Relaxed structures: Zr2Ag3

Films of Zr2Ag3 with (110) faces were cut to different thicknesses. Each has the bulk's composition, and bare surfaces. The in-plane lattice was held at the bulk's, and all atoms relaxed.

The (110) surface of Zr2Ag3 (I4/mmm), 4.7 Å film, relaxed in r2SCAN:
10
Lattice="4.7488 0 0 -2.3744 8.7147 0 0 0 15.3681" pbc="T T F"
Ag 2.374 0 6.505
Ag 0 1.524 6.458
Ag 2.374 7.191 6.458
Zr 2.374 3.297 6.656
Zr 0 5.418 6.656
Zr 0 3.297 8.712
Zr 2.374 5.418 8.712
Ag 0 0 8.863
Ag 2.374 1.524 8.91
Ag 0 7.191 8.91

The (110) surface of Zr2Ag3 (I4/mmm), 4.7 Å film, relaxed in PBEsol:
10
Lattice="4.7218 0 0 -2.3609 8.5168 0 0 0 15.3681" pbc="T T F"
Ag 0 1.522 6.442
Ag 2.361 6.994 6.442
Ag 2.361 0 6.571
Zr 2.361 3.223 6.653
Zr 0 5.294 6.653
Zr 0 3.223 8.715
Zr 2.361 5.294 8.715
Ag 0 0 8.798
Ag 2.361 1.522 8.926
Ag 0 6.994 8.926

The (110) surface of Zr2Ag3 (I4/mmm), 7.1 Å film, relaxed in r2SCAN:
15
Lattice="4.7488 0 0 -2.3744 8.7147 0 0 0 17.7361" pbc="T T F"
Ag 2.374 0 6.503
Ag 0 1.573 6.523
Ag 2.374 7.141 6.523
Zr 2.374 3.323 6.603
Zr 0 5.392 6.603
Ag 0 0 8.868
Ag 2.374 1.541 8.868
Zr 0 3.337 8.868
Zr 2.374 5.377 8.868
Ag 0 7.174 8.868
Zr 2.374 3.323 11.133
Zr 0 5.392 11.133
Ag 2.374 0 11.233
Ag 0 1.573 11.214
Ag 2.374 7.141 11.214

The (110) surface of Zr2Ag3 (I4/mmm), 7.1 Å film, relaxed in PBEsol:
15
Lattice="4.7218 0 0 -2.3609 8.5168 0 0 0 17.7361" pbc="T T F"
Ag 2.361 0 6.523
Ag 0 1.546 6.534
Ag 2.361 6.971 6.534
Zr 2.361 3.244 6.604
Zr 0 5.273 6.604
Ag 0 0 8.868
Ag 2.361 1.522 8.868
Zr 0 3.26 8.868
Zr 2.361 5.257 8.868
Ag 0 6.994 8.868
Zr 2.361 3.244 11.133
Zr 0 5.273 11.133
Ag 2.361 0 11.213
Ag 0 1.546 11.202
Ag 2.361 6.971 11.202

The (110) surface of Zr2Ag3 (I4/mmm), 9.5 Å film, relaxed in r2SCAN:
20
Lattice="4.7488 0 0 -2.3744 8.7147 0 0 0 20.1042" pbc="T T F"
Ag 2.374 0 6.542
Ag 0 1.561 6.493
Ag 2.374 7.154 6.493
Zr 2.374 3.277 6.615
Zr 0 5.438 6.615
Ag 0 0 8.835
Zr 0 3.366 8.831
Zr 2.374 5.349 8.831
Ag 2.374 1.554 8.915
Ag 0 7.16 8.915
Ag 0 1.554 11.189
Ag 2.374 7.16 11.189
Ag 2.374 0 11.27
Zr 2.374 3.366 11.273
Zr 0 5.349 11.273
Zr 0 3.277 13.489
Zr 2.374 5.438 13.489
Ag 0 0 13.562
Ag 2.374 1.561 13.612
Ag 0 7.154 13.612

The (110) surface of Zr2Ag3 (I4/mmm), 9.5 Å film, relaxed in PBEsol:
20
Lattice="4.7218 0 0 -2.3609 8.5168 0 0 0 20.1042" pbc="T T F"
Ag 0 1.536 6.504
Ag 2.361 6.981 6.504
Ag 2.361 0 6.58
Zr 2.361 3.2 6.621
Zr 0 5.317 6.621
Ag 0 0 8.832
Zr 0 3.289 8.833
Zr 2.361 5.228 8.833
Ag 2.361 1.533 8.929
Ag 0 6.983 8.929
Ag 0 1.533 11.175
Ag 2.361 6.983 11.175
Ag 2.361 0 11.272
Zr 2.361 3.289 11.271
Zr 0 5.228 11.271
Ag 0 0 13.524
Zr 0 3.2 13.483
Zr 2.361 5.317 13.483
Ag 2.361 1.536 13.6
Ag 0 6.981 13.6
